Relaxed structures: Cd4SSe2Te

One point defect at a time was put into Cd4SSe2Te: S-on-Se antisite (site 1 of 2); Cd vacancy (next to 3 S and 1 Se). The perfect cell has 32 atoms. Its lattice was held, and the atoms relaxed.

Cd4SSe2Te (R3m), relaxed in r2SCAN (VASP):
{"group": "R3m", "cell": {"a": 4.367, "c": 42.856}, "sites": [["Cd", "3a", 0, 0, 0.0021], ["Cd", "3a", 0, 0, 0.253], ["Cd", "3a", 0, 0, 0.4934], ["Cd", "3a", 0, 0, 0.7511], ["S", "3a", 0, 0, 0.4342], ["Se", "3a", 0, 0, 0.689], ["Se", "3a", 0, 0, 0.9401], ["Te", "3a", 0, 0, 0.1871]]}

Cd4SSe2Te (R3m), relaxed in PBEsol (VASP):
{"group": "R3m", "cell": {"a": 4.329, "c": 42.512}, "sites": [["Cd", "3a", 0, 0, 0.2488], ["Cd", "3a", 0, 0, 0.5067], ["Cd", "3a", 0, 0, 0.7469], ["Cd", "3a", 0, 0, 0.9978], ["S", "3a", 0, 0, 0.5659], ["Se", "3a", 0, 0, 0.0599], ["Se", "3a", 0, 0, 0.311], ["Te", "3a", 0, 0, 0.8129]]}

A neutral S-on-Se antisite (site 1 of 2) in Cd4SSe2Te (R3m), 32-atom cell, relaxed in r2SCAN (VASP):
{"group": "R3m", "cell": {"a": 8.735, "c": 42.856}, "sites": [["Cd", "3a", 0, 0, 0.0001], ["Cd", "3a", 0, 0, 0.2532], ["Cd", "3a", 0, 0, 0.494], ["Cd", "3a", 0, 0, 0.751], ["Cd", "9b", 0.0003, 0.5001, 0.7509], ["Cd", "9b", 0.0004, 0.5002, 0.4935], ["Cd", "9b", 0.0004, 0.5002, 0.002], ["Cd", "9b", 0.1711, 0.3423, 0.5871], ["S", "3a", 0, 0, 0.4344], ["S", "3a", 0, 0, 0.94], ["S", "9b", 0, 0.5, 0.4342], ["Se", "3a", 0, 0, 0.6889], ["Se", "9b", 0.002, 0.501, 0.6886], ["Se", "9b", 0.1672, 0.3343, 0.2733], ["Te", "3a", 0, 0, 0.1871], ["Te", "9b", 0.1672, 0.3344, 0.5209]]}

A neutral S-on-Se antisite (site 1 of 2) in Cd4SSe2Te (R3m), 32-atom cell, relaxed in PBEsol (VASP):
{"group": "R3m", "cell": {"a": 8.657, "c": 42.512}, "sites": [["Cd", "3a", 0, 0, 0.0001], ["Cd", "3a", 0, 0, 0.2532], ["Cd", "3a", 0, 0, 0.4939], ["Cd", "3a", 0, 0, 0.751], ["Cd", "9b", 0.0002, 0.5001, 0.7509], ["Cd", "9b", 0.0004, 0.5002, 0.4933], ["Cd", "9b", 0.0005, 0.5003, 0.002], ["Cd", "9b", 0.1713, 0.3427, 0.5872], ["S", "3a", 0, 0, 0.4344], ["S", "3a", 0, 0, 0.94], ["S", "9b", 0, 0.5, 0.4341], ["Se", "3a", 0, 0, 0.6889], ["Se", "9b", 0.002, 0.501, 0.6886], ["Se", "9b", 0.1672, 0.3344, 0.2732], ["Te", "3a", 0, 0, 0.1871], ["Te", "9b", 0.1672, 0.3345, 0.521]]}

A neutral Cd vacancy (next to 3 S and 1 Se) in Cd4SSe2Te (R3m), 32-atom cell, relaxed in r2SCAN (VASP):
{"group": "R3m", "cell": {"a": 8.735, "c": 42.856}, "sites": [["Cd", "3a", 0, 0, 0.0036], ["Cd", "3a", 0, 0, 0.2559], ["Cd", "3a", 0, 0, 0.4905], ["Cd", "9b", 0.0002, 0.5001, 0.2538], ["Cd", "9b", 0.0091, 0.5046, 0.7506], ["Cd", "9b", 0.1683, 0.3366, 0.8233], ["Cd", "9b", 0.1757, 0.3514, 0.3375], ["S", "3a", 0, 0, 0.4325], ["S", "9b", 0.1702, 0.3404, 0.7665], ["Se", "3a", 0, 0, 0.6956], ["Se", "3a", 0, 0, 0.9401], ["Se", "9b", 0.1678, 0.3356, 0.2741], ["Se", "9b", 0.1681, 0.3363, 0.0213], ["Te", "3a", 0, 0, 0.1885], ["Te", "9b", 0.1669, 0.3338, 0.5201]]}

A neutral Cd vacancy (next to 3 S and 1 Se) in Cd4SSe2Te (R3m), 32-atom cell, relaxed in PBEsol (VASP):
{"group": "R3m", "cell": {"a": 8.657, "c": 42.512}, "sites": [["Cd", "3a", 0, 0, 0.0035], ["Cd", "3a", 0, 0, 0.2556], ["Cd", "3a", 0, 0, 0.4902], ["Cd", "9b", 0.0005, 0.5003, 0.2536], ["Cd", "9b", 0.0105, 0.5053, 0.7509], ["Cd", "9b", 0.1684, 0.3368, 0.8231], ["Cd", "9b", 0.1766, 0.3532, 0.3376], ["S", "3a", 0, 0, 0.4322], ["S", "9b", 0.1684, 0.3367, 0.7662], ["Se", "3a", 0, 0, 0.697], ["Se", "3a", 0, 0, 0.9401], ["Se", "9b", 0.1678, 0.3356, 0.2743], ["Se", "9b", 0.1683, 0.3366, 0.0215], ["Te", "3a", 0, 0, 0.1883], ["Te", "9b", 0.167, 0.3339, 0.5201]]}
